Relaxed structures: Sr5Ga2Sn

One point defect at a time was put into Sr5Ga2Sn: Ga vacancy; Sr vacancy (8-fold site); Sn vacancy. The perfect cell has 32 atoms. Its lattice was held, and the atoms relaxed.

Sr5Ga2Sn (Fmmm), relaxed in r2SCAN:
{"group": "Fmmm", "cell": {"a": 12.002, "b": 12.002, "c": 15.98}, "sites": [["Ga", "8g", 0.1042, 0, 0.5], ["Ga", "8h", 0, 0.1041, 0], ["Sn", "8f", 0.25, 0.25, 0.25], ["Sr", "8e", 0.25, 0.25, 0], ["Sr", "16m", 0, 0.181, 0.3609], ["Sr", "16n", 0.1812, 0, 0.1391]]}

Sr5Ga2Sn (Fmmm), relaxed in PBEsol:
{"group": "Fmmm", "cell": {"a": 11.843, "b": 11.843, "c": 15.773}, "sites": [["Ga", "8g", 0.1056, 0, 0.5], ["Ga", "8h", 0, 0.1056, 0], ["Sn", "8f", 0.25, 0.25, 0.25], ["Sr", "8e", 0.25, 0.25, 0], ["Sr", "16m", 0, 0.1793, 0.3593], ["Sr", "16n", 0.1794, 0, 0.1407]]}

A neutral Ga vacancy in Sr5Ga2Sn (Fmmm), 32-atom cell, relaxed in r2SCAN:
{"group": "Cmm2", "cell": {"a": 12.002, "b": 15.98, "c": 12.002}, "sites": [["Ga", "2a", 0, 0, 0.1448], ["Ga", "2a", 0, 0, 0.3537], ["Ga", "2b", 0, 0.5, 0.6473], ["Ga", "4d", 0.1055, 0, 0.7506], ["Ga", "4d", 0.1066, 0.5, 0.246], ["Sn", "4c", 0.25, 0.25, 0.4984], ["Sn", "4c", 0.25, 0.25, 0.9973], ["Sr", "4d", 0.2401, 0, 0.0063], ["Sr", "4d", 0.2477, 0, 0.4984], ["Sr", "4e", 0, 0.1404, 0.5691], ["Sr", "4e", 0, 0.1405, 0.9268], ["Sr", "4e", 0, 0.3556, 0.079], ["Sr", "4e", 0, 0.3625, 0.4347], ["Sr", "8f", 0.1794, 0.1407, 0.2514], ["Sr", "8f", 0.1811, 0.3625, 0.745]]}

A neutral Ga vacancy in Sr5Ga2Sn (Fmmm), 32-atom cell, relaxed in PBEsol:
{"group": "Cmm2", "cell": {"a": 11.843, "b": 15.773, "c": 11.843}, "sites": [["Ga", "2a", 0, 0, 0.1433], ["Ga", "2a", 0, 0, 0.3552], ["Ga", "2b", 0, 0.5, 0.6452], ["Ga", "4d", 0.1069, 0, 0.7508], ["Ga", "4d", 0.1077, 0.5, 0.2466], ["Sn", "4c", 0.25, 0.25, 0.4988], ["Sn", "4c", 0.25, 0.25, 0.9976], ["Sr", "4d", 0.2405, 0, 0.006], ["Sr", "4d", 0.248, 0, 0.4981], ["Sr", "4e", 0, 0.1416, 0.5709], ["Sr", "4e", 0, 0.1416, 0.9259], ["Sr", "4e", 0, 0.3551, 0.0792], ["Sr", "4e", 0, 0.3608, 0.4328], ["Sr", "8f", 0.1777, 0.142, 0.2511], ["Sr", "8f", 0.1791, 0.3613, 0.7458]]}

A neutral Sr vacancy (8-fold site) in Sr5Ga2Sn (Fmmm), 32-atom cell, relaxed in r2SCAN:
31
Lattice="-4.2434 4.2434 -7.9901 4.2434 -4.2434 -7.9901 -8.4867 -8.4867 0" pbc="T T T"
Sr -5.822 -7.005 -13.773
Sr -2.61 -1.487 -13.749
Sn -4.141 -4.283 -12.046
Sn -8.467 -8.47 -11.948
Sr -5.826 -10.069 -10.269
Sr -2.674 -6.917 -10.338
Sr -5.901 -1.657 -10.28
Sr -6.794 -5.703 -10.177
Sr -1.69 -2.72 -10.168
Sr -2.692 1.551 -10.218
Ga -3.436 -9.38 -8.066
Sr -8.466 -8.471 -8.113
Ga -5.136 -7.679 -8.066
Ga -0.753 -4.996 -8.113
Ga -9.397 -5.153 -8.031
Ga -7.642 -3.398 -8.006
Ga -3.374 -0.881 -8.014
Ga -5.124 0.869 -8.014
Ga 0.957 -3.286 -7.948
Sr -0.456 -8.196 -7.511
Sr -3.953 -4.699 -7.511
Sr -5.843 -1.6 -5.958
Sr -5.724 -9.967 -5.757
Sr -7.005 -5.822 -5.783
Sr -1.487 -2.61 -5.759
Sr -2.694 1.55 -5.832
Sn -4.283 -4.141 -4.056
Sn -8.47 -8.467 -3.958
Sr -5.703 -6.794 -2.187
Sr -2.72 -1.69 -2.177
Sr -8.471 -8.466 -0.123

A neutral Sr vacancy (8-fold site) in Sr5Ga2Sn (Fmmm), 32-atom cell, relaxed in PBEsol:
31
Lattice="-4.1872 4.1872 -7.8865 4.1872 -4.1872 -7.8865 -8.3744 -8.3744 0" pbc="T T T"
Sr -5.726 -6.922 -13.57
Sr -2.607 -1.446 -13.543
Sn -4.1 -4.22 -11.889
Sn -8.355 -8.356 -11.792
Sr -2.659 -6.847 -10.21
Sr -5.812 -1.625 -10.197
Sr -5.727 -9.914 -10.142
Sr -6.743 -5.632 -10.065
Sr -1.624 -2.689 -10.074
Sr -2.687 1.5 -10.103
Sr -8.361 -8.368 -7.977
Ga -0.76 -4.947 -8.014
Ga -3.364 -9.261 -7.945
Ga -5.074 -7.552 -7.945
Ga -9.283 -5.096 -7.927
Ga -7.52 -3.333 -7.894
Ga -3.333 -0.905 -7.912
Ga -5.092 0.854 -7.912
Ga 0.96 -3.227 -7.83
Sr -0.363 -8.134 -7.49
Sr -3.947 -4.551 -7.49
Sr -5.745 -1.558 -5.822
Sr -6.922 -5.726 -5.684
Sr -1.446 -2.607 -5.657
Sr -2.687 1.5 -5.723
Sr -5.622 -9.809 -5.642
Sn -4.22 -4.1 -4.003
Sn -8.356 -8.355 -3.905
Sr -5.632 -6.743 -2.179
Sr -2.689 -1.624 -2.187
Sr -8.368 -8.361 -0.091

A neutral Sn vacancy in Sr5Ga2Sn (Fmmm), 32-atom cell, relaxed in r2SCAN:
{"group": "C222", "cell": {"a": 12.002, "b": 15.98, "c": 12.002}, "sites": [["Ga", "4k", 0.25, 0.25, 0.1453], ["Ga", "4k", 0.25, 0.25, 0.3581], ["Ga", "8l", 0.1436, 0.2489, 0.7515], ["Sn", "2b", 0, 0.5, 0], ["Sn", "2c", 0, 0.5, 0.5], ["Sn", "2d", 0, 0, 0.5], ["Sr", "4g", 0, 0.2603, 0], ["Sr", "4h", 0, 0.2575, 0.5], ["Sr", "8l", 0.0716, 0.113, 0.2579], ["Sr", "8l", 0.0758, 0.3924, 0.251], ["Sr", "8l", 0.2463, 0.1095, 0.5734], ["Sr", "8l", 0.2482, 0.389, 0.9265]]}

A neutral Sn vacancy in Sr5Ga2Sn (Fmmm), 32-atom cell, relaxed in PBEsol:
{"group": "C222", "cell": {"a": 11.843, "b": 15.773, "c": 11.843}, "sites": [["Ga", "4k", 0.25, 0.25, 0.1428], ["Ga", "4k", 0.25, 0.25, 0.3591], ["Ga", "8l", 0.142, 0.2496, 0.7509], ["Sn", "2b", 0, 0.5, 0], ["Sn", "2c", 0, 0.5, 0.5], ["Sn", "2d", 0, 0, 0.5], ["Sr", "4g", 0, 0.2624, 0], ["Sr", "4h", 0, 0.2564, 0.5], ["Sr", "8l", 0.073, 0.1122, 0.2562], ["Sr", "8l", 0.0766, 0.3937, 0.2513], ["Sr", "8l", 0.2469, 0.1083, 0.574], ["Sr", "8l", 0.2498, 0.39, 0.9248]]}
